Relaxed structures: Sr2TeSeV4O16

Hydrostatic pressure was applied to Sr2TeSeV4O16. The atoms and the lattice relaxed at each pressure.

Sr2TeSeV4O16 (C2/m), at 1.5 GPa, relaxed in r2SCAN (VASP):
{"group": "C2/m", "cell": {"a": 16.477, "b": 5.715, "c": 8.384, "beta": 117.31}, "sites": [["O", "4i", 0.0194, 0.5, 0.2839], ["O", "4i", 0.0209, 0, 0.7727], ["O", "4i", 0.2104, 0, 0.9028], ["O", "4i", 0.212, 0.5, 0.4302], ["O", "8j", 0.1013, 0.2607, 0.6044], ["O", "8j", 0.1089, 0.2468, 0.1226], ["Se", "2d", 0, 0.5, 0.5], ["Sr", "4i", 0.247, 0.5, 0.7611], ["Te", "2a", 0, 0, 0], ["V", "4i", 0.1093, 0, 0.7215], ["V", "4i", 0.1137, 0.5, 0.2459]]}

Sr2TeSeV4O16 (C2/m), at 1.5 GPa, relaxed in PBEsol (VASP):
{"group": "C2/m", "cell": {"a": 16.491, "b": 5.703, "c": 8.419, "beta": 117.97}, "sites": [["O", "4i", 0.0192, 0, 0.7842], ["O", "4i", 0.0209, 0.5, 0.273], ["O", "4i", 0.2109, 0.5, 0.4068], ["O", "4i", 0.2118, 0, 0.9351], ["O", "8j", 0.1019, 0.2391, 0.1069], ["O", "8j", 0.1098, 0.2533, 0.6257], ["Se", "2a", 0, 0, 0], ["Sr", "4i", 0.2471, 0, 0.2616], ["Te", "2d", 0, 0.5, 0.5], ["V", "4i", 0.1094, 0.5, 0.2238], ["V", "4i", 0.1136, 0, 0.7484]]}

Sr2TeSeV4O16 (C2/m), at 3 GPa, relaxed in r2SCAN (VASP):
{"group": "C2/m", "cell": {"a": 16.146, "b": 5.712, "c": 8.178, "beta": 115.96}, "sites": [["O", "4i", 0.0177, 0.5, 0.2762], ["O", "4i", 0.018, 0, 0.7633], ["O", "4i", 0.2105, 0, 0.8981], ["O", "4i", 0.2138, 0.5, 0.4232], ["O", "8j", 0.1022, 0.2618, 0.5968], ["O", "8j", 0.1097, 0.2464, 0.1137], ["Se", "2d", 0, 0.5, 0.5], ["Sr", "4i", 0.2465, 0.5, 0.7604], ["Te", "2a", 0, 0, 0], ["V", "4i", 0.1098, 0, 0.7142], ["V", "4i", 0.1148, 0.5, 0.2386]]}

Sr2TeSeV4O16 (C2/m), at 3 GPa, relaxed in PBEsol (VASP):
{"group": "C2/m", "cell": {"a": 16.134, "b": 5.7, "c": 8.192, "beta": 116.46}, "sites": [["O", "4i", 0.0175, 0.5, 0.2757], ["O", "4i", 0.0176, 0, 0.7624], ["O", "4i", 0.2108, 0, 0.9014], ["O", "4i", 0.2138, 0.5, 0.4271], ["O", "8j", 0.1028, 0.262, 0.5984], ["O", "8j", 0.1107, 0.2463, 0.1156], ["Se", "2d", 0, 0.5, 0.5], ["Sr", "4i", 0.2465, 0.5, 0.7607], ["Te", "2a", 0, 0, 0], ["V", "4i", 0.1099, 0, 0.7158], ["V", "4i", 0.1149, 0.5, 0.2402]]}

Sr2TeSeV4O16 (C2/m), at 4.5 GPa, relaxed in r2SCAN (VASP):
{"group": "C2/m", "cell": {"a": 15.87, "b": 5.708, "c": 8.008, "beta": 114.84}, "sites": [["O", "4i", 0.016, 0.5, 0.2694], ["O", "4i", 0.0161, 0, 0.7561], ["O", "4i", 0.2109, 0, 0.8942], ["O", "4i", 0.2153, 0.5, 0.4182], ["O", "8j", 0.103, 0.2628, 0.5902], ["O", "8j", 0.1105, 0.2459, 0.1066], ["Se", "2d", 0, 0.5, 0.5], ["Sr", "4i", 0.2461, 0.5, 0.7605], ["Te", "2a", 0, 0, 0], ["V", "4i", 0.1106, 0, 0.708], ["V", "4i", 0.1157, 0.5, 0.233]]}

Sr2TeSeV4O16 (C2/m), at 4.5 GPa, relaxed in PBEsol (VASP):
{"group": "C2/m", "cell": {"a": 15.805, "b": 5.7, "c": 7.988, "beta": 115.04}, "sites": [["O", "4i", 0.0152, 0, 0.7535], ["O", "4i", 0.0159, 0.5, 0.2678], ["O", "4i", 0.211, 0, 0.8962], ["O", "4i", 0.2157, 0.5, 0.4201], ["O", "8j", 0.1037, 0.2633, 0.5904], ["O", "8j", 0.1116, 0.2457, 0.1066], ["Se", "2d", 0, 0.5, 0.5], ["Sr", "4i", 0.246, 0.5, 0.7603], ["Te", "2a", 0, 0, 0], ["V", "4i", 0.1107, 0, 0.708], ["V", "4i", 0.1161, 0.5, 0.2328]]}

Sr2TeSeV4O16 (C2/m), at 6 GPa, relaxed in r2SCAN (VASP):
{"group": "C2/m", "cell": {"a": 15.602, "b": 5.709, "c": 7.853, "beta": 113.77}, "sites": [["O", "4i", 0.0145, 0, 0.7495], ["O", "4i", 0.0145, 0.5, 0.2633], ["O", "4i", 0.2112, 0, 0.8905], ["O", "4i", 0.2167, 0.5, 0.4139], ["O", "8j", 0.1039, 0.264, 0.584], ["O", "8j", 0.1113, 0.2455, 0.1002], ["Se", "2d", 0, 0.5, 0.5], ["Sr", "4i", 0.2457, 0.5, 0.7609], ["Te", "2a", 0, 0, 0], ["V", "4i", 0.1114, 0, 0.7017], ["V", "4i", 0.1167, 0.5, 0.2277]]}

Sr2TeSeV4O16 (C2/m), at 6 GPa, relaxed in PBEsol (VASP):
{"group": "C2/m", "cell": {"a": 15.515, "b": 5.701, "c": 7.817, "beta": 113.84}, "sites": [["O", "4i", 0.0137, 0, 0.7465], ["O", "4i", 0.0143, 0.5, 0.261], ["O", "4i", 0.2115, 0, 0.8918], ["O", "4i", 0.2174, 0.5, 0.4152], ["O", "8j", 0.1047, 0.2646, 0.5835], ["O", "8j", 0.1124, 0.2452, 0.0995], ["Se", "2d", 0, 0.5, 0.5], ["Sr", "4i", 0.2456, 0.5, 0.7607], ["Te", "2a", 0, 0, 0], ["V", "4i", 0.1117, 0, 0.7009], ["V", "4i", 0.1172, 0.5, 0.2271]]}
